Trigonal CoCu5Al from first principles

This crystal was derived from NiCu5Al (R3m; itself made from Cu by substitution) by replacing Ni by Co.

Method
PBEsol: plane-wave DFT (our DFT code), gave the structure
HSE06: hybrid DFT (our DFT code), at the PBEsol geometry
PET-OMat-S: machine-learned potential, relaxed for itself
TASK: meta-GGA DFT (VASP), at the PBEsol geometry

Computing times, on virtual CPUs of a shared AMD EPYC server
Method | k-points | One run
PBEsol (our DFT code) | 15×15×15 | 4.7 min on 2 CPUs
TASK (VASP) | 15×15×15 | not given
r2SCAN (VASP) | 15×15×15 | not given
HISS (our DFT code) | 12×12×12 | 2.4 min on 16 CPUs
HSE06 (our DFT code) | 12×12×12 | 2 min on 16 CPUs
PET-OMat-S | n/a | under 1 s on 1 CPU
One run is the wall time to compute the 7-atom cell from scratch, at fixed geometry with those k-points, plus any analysis of its bands, orbitals and charges, which differs between methods.

HSE06 tends to make a metal's bands too wide and its moments too large, so a GGA is often nearer to measurement. TASK is a meta-GGA for band gaps, whose exchange depends strongly on the kinetic energy density, with LDA correlation. The density of states is a broadened average over interpolated bands, and can be 20% or more from the value at the Fermi level itself. Bulk CoCu5Al was computed with parallel spins. At its relaxed geometry under PBEsol, the lower of two antiparallel starts ends within 15 meV per magnetic atom, so the true order is left open.

Properties
Property | Method and value
Formation energy (eV/atom) | PBEsol gives 0.046, PET-OMat-S gives 0.038
Spin moment per atom (μB) | PBEsol gives 0.22, HSE06 gives 0.30, TASK gives 0.26
Volume per atom (Å³) | PBEsol gives 11.69, PET-OMat-S gives 12.15
Bulk modulus (GPa) | PET-OMat-S gives 139
Density of states at E_F (states/eV per atom) | PBEsol gives 0.53, HSE06 gives 0.26, TASK gives 0.42

It has no band gap in PBEsol. It has none in HISS or HSE06 either.

Stability
At 0 K, PET-OMat-S finds no imaginary vibration at the zone centre. In PBEsol it is unstable against its elements.

Structure
data_CoCu5Al
_symmetry_space_group_name_H-M 'R3m'
_symmetry_Int_Tables_number 160
_cell_length_a 2.563
_cell_length_b 2.563
_cell_length_c 43.14
_cell_angle_alpha 90
_cell_angle_beta 90
_cell_angle_gamma 120
loop_
_atom_site_label
_atom_site_fract_x
_atom_site_fract_y
_atom_site_fract_z
Al1 0 0 0.8571
Co1 0 0 0.4276
Cu1 0 0 0.0005
Cu2 0 0 0.7143
Cu3 0 0 0.1415
Cu4 0 0 0.5724
Cu5 0 0 0.2866